Relaxed structures: Ba3SrCa2S6

In Ba3SrCa2S6, every Ca atom was replaced by Mg, Zn or Cd. Each began in the structure of Ba3SrCa2S6, and the atoms and the lattice relaxed within its symmetry.

Ba3SrCa2S6 (Cm), relaxed in r2SCAN+D4+SOC (our DFT code):
{"group": "Cm", "cell": {"a": 22.501, "b": 4.305, "c": 7.469, "beta": 109.37}, "sites": [["Ba", "2a", 0.1604, 0.5, 0.9937], ["Ba", "2a", 0.3364, 0, 0.0016], ["Ba", "2a", 0.3389, 0.5, 0.5072], ["Ca", "2a", 0.0014, 0.5, 0.499], ["Ca", "2a", 0.0017, 0, 0.0045], ["S", "2a", 0.0734, 0, 0.7312], ["S", "2a", 0.0761, 0.5, 0.2509], ["S", "2a", 0.2452, 0.5, 0.7372], ["S", "2a", 0.2483, 0, 0.2562], ["S", "2a", 0.4274, 0.5, 0.2575], ["S", "2a", 0.4298, 0, 0.7667], ["Sr", "2a", 0.1611, 0, 0.4943]]}

Ba3SrCa2S6 (Cm), relaxed in vdW-DF (SIESTA):
{"group": "Cm", "cell": {"a": 22.936, "b": 4.396, "c": 7.625, "beta": 109.41}, "sites": [["Ba", "2a", 0.1605, 0.5, 0.9939], ["Ba", "2a", 0.3364, 0, 0.0017], ["Ba", "2a", 0.3387, 0.5, 0.5068], ["Ca", "2a", 0.0014, 0, 0.0044], ["Ca", "2a", 0.0016, 0.5, 0.499], ["S", "2a", 0.0735, 0, 0.7313], ["S", "2a", 0.0761, 0.5, 0.2509], ["S", "2a", 0.2454, 0.5, 0.7376], ["S", "2a", 0.2483, 0, 0.256], ["S", "2a", 0.4272, 0.5, 0.2575], ["S", "2a", 0.4296, 0, 0.7664], ["Sr", "2a", 0.1613, 0, 0.4945]]}

Ba3SrMg2S6 (Cm), relaxed in PBEsol (our DFT code):
{"group": "Cm", "cell": {"a": 21.501, "b": 4.059, "c": 7.669, "beta": 108.92}, "sites": [["Ba", "2a", 0.1508, 0.5, 0.3321], ["Ba", "2a", 0.334, 0, 0.6516], ["Ba", "2a", 0.347, 0.5, 0.1639], ["Mg", "2a", 0.0129, 0.5, 0.5626], ["Mg", "2a", 0.4898, 0.5, 0.9368], ["S", "2a", 0.0709, 0.5, 0.9119], ["S", "2a", 0.0712, 0, 0.4663], ["S", "2a", 0.2458, 0.5, 0.7553], ["S", "2a", 0.2479, 0, 0.2412], ["S", "2a", 0.4328, 0.5, 0.5861], ["S", "2a", 0.4334, 0, 0.0453], ["Sr", "2a", 0.1633, 0, 0.8469]]}

Ba3SrMg2S6 (Cm), relaxed in r2SCAN+D4+SOC (our DFT code):
{"group": "Cm", "cell": {"a": 21.724, "b": 4.073, "c": 7.779, "beta": 108.84}, "sites": [["Ba", "2a", 0.1501, 0.5, 0.3323], ["Ba", "2a", 0.3333, 0, 0.6493], ["Ba", "2a", 0.3477, 0.5, 0.1634], ["Mg", "2a", 0.0142, 0.5, 0.5691], ["Mg", "2a", 0.4888, 0.5, 0.9308], ["S", "2a", 0.0707, 0.5, 0.912], ["S", "2a", 0.0714, 0, 0.472], ["S", "2a", 0.2457, 0.5, 0.7559], ["S", "2a", 0.2478, 0, 0.2408], ["S", "2a", 0.4332, 0, 0.0391], ["S", "2a", 0.4333, 0.5, 0.5864], ["Sr", "2a", 0.1638, 0, 0.8489]]}

Ba3SrZn2S6 (Cm), unstable to distortion according to a learned potential, relaxed in PBEsol (our DFT code):
{"group": "Cm", "cell": {"a": 20.973, "b": 3.998, "c": 7.841, "beta": 109.84}, "sites": [["Ba", "2a", 0.1475, 0, 0.8306], ["Ba", "2a", 0.1673, 0.5, 0.3537], ["Ba", "2a", 0.3568, 0, 0.6782], ["S", "2a", 0.0623, 0.5, 0.9674], ["S", "2a", 0.0655, 0, 0.4088], ["S", "2a", 0.2523, 0.5, 0.7583], ["S", "2a", 0.2531, 0, 0.2406], ["S", "2a", 0.4296, 0, 0.0925], ["S", "2a", 0.4319, 0.5, 0.5218], ["Sr", "2a", 0.3357, 0.5, 0.1483], ["Zn", "2a", 0.0203, 0, 0.0887], ["Zn", "2a", 0.4775, 0, 0.411]]}

Ba3SrZn2S6 (Cm), unstable to distortion according to a learned potential, relaxed in r2SCAN+D4+SOC (our DFT code):
{"group": "Cm", "cell": {"a": 21.249, "b": 4.034, "c": 7.907, "beta": 109.91}, "sites": [["Ba", "2a", 0.1429, 0.5, 0.3208], ["Ba", "2a", 0.3321, 0, 0.6463], ["Ba", "2a", 0.3529, 0.5, 0.1709], ["S", "2a", 0.0676, 0, 0.4781], ["S", "2a", 0.0711, 0.5, 0.9057], ["S", "2a", 0.2465, 0.5, 0.7592], ["S", "2a", 0.2476, 0, 0.2414], ["S", "2a", 0.4339, 0.5, 0.593], ["S", "2a", 0.4382, 0, 0.0326], ["Sr", "2a", 0.1647, 0, 0.8518], ["Zn", "2a", 0.0235, 0.5, 0.5902], ["Zn", "2a", 0.4789, 0.5, 0.9101]]}

Ba3SrCd2S6 (Cm), unstable to distortion according to a learned potential, relaxed in PBEsol (our DFT code):
{"group": "Cm", "cell": {"a": 21.283, "b": 4.15, "c": 7.747, "beta": 109.5}, "sites": [["Ba", "2a", 0.1538, 0, 0.8337], ["Ba", "2a", 0.1652, 0.5, 0.344], ["Ba", "2a", 0.349, 0, 0.6714], ["Cd", "2a", 0.0111, 0, 0.0561], ["Cd", "2a", 0.4869, 0, 0.4471], ["S", "2a", 0.0669, 0.5, 0.9445], ["S", "2a", 0.07, 0, 0.4174], ["S", "2a", 0.252, 0.5, 0.7581], ["S", "2a", 0.254, 0, 0.2446], ["S", "2a", 0.4267, 0, 0.0863], ["S", "2a", 0.4275, 0.5, 0.5411], ["Sr", "2a", 0.337, 0.5, 0.1559]]}

Ba3SrCd2S6 (Cm), unstable to distortion according to a learned potential, relaxed in r2SCAN+D4+SOC (our DFT code):
{"group": "Cm", "cell": {"a": 21.607, "b": 4.182, "c": 7.79, "beta": 109.43}, "sites": [["Ba", "2a", 0.1516, 0.5, 0.329], ["Ba", "2a", 0.3347, 0, 0.6565], ["Ba", "2a", 0.3459, 0.5, 0.1665], ["Cd", "2a", 0.0124, 0.5, 0.5504], ["Cd", "2a", 0.4898, 0.5, 0.9463], ["S", "2a", 0.0722, 0, 0.4579], ["S", "2a", 0.0734, 0.5, 0.9125], ["S", "2a", 0.2457, 0.5, 0.7554], ["S", "2a", 0.248, 0, 0.2415], ["S", "2a", 0.4301, 0.5, 0.5838], ["S", "2a", 0.4334, 0, 0.0567], ["Sr", "2a", 0.1629, 0, 0.8436]]}

Ba3SrCd2S6 (Cm), unstable to distortion according to a learned potential, relaxed in vdW-DF (SIESTA):
{"group": "Cm", "cell": {"a": 22.035, "b": 4.311, "c": 7.969, "beta": 109.39}, "sites": [["Ba", "2a", 0.1525, 0.5, 0.3287], ["Ba", "2a", 0.3348, 0, 0.6581], ["Ba", "2a", 0.3449, 0.5, 0.1667], ["Cd", "2a", 0.0118, 0.5, 0.5472], ["Cd", "2a", 0.4903, 0.5, 0.9493], ["S", "2a", 0.0737, 0, 0.4576], ["S", "2a", 0.0742, 0.5, 0.9131], ["S", "2a", 0.2459, 0.5, 0.755], ["S", "2a", 0.248, 0, 0.2417], ["S", "2a", 0.4289, 0.5, 0.5827], ["S", "2a", 0.4319, 0, 0.058], ["Sr", "2a", 0.1631, 0, 0.842]]}
